Relaxed structures: Te

In pure Te, every Te atom was replaced by S or Se. Each began in the structure of Te, and the atoms and the lattice relaxed within its symmetry.

Te (P3121), relaxed in revPBE (GPAW) (doubtful: it relaxed to a cell whose proportions differ from the given one's by over 8%):
{"group": "P3_121", "cell": {"a": 4.686, "c": 5.907}, "sites": [["Te", "3a", 0, 0.2545, "2/3"]]}

Se (P3121), relaxed in LDA (SIESTA):
{"group": "P3_121", "cell": {"a": 3.958, "c": 5.207}, "sites": [["Se", "3a", 0, 0.2642, "2/3"]]}
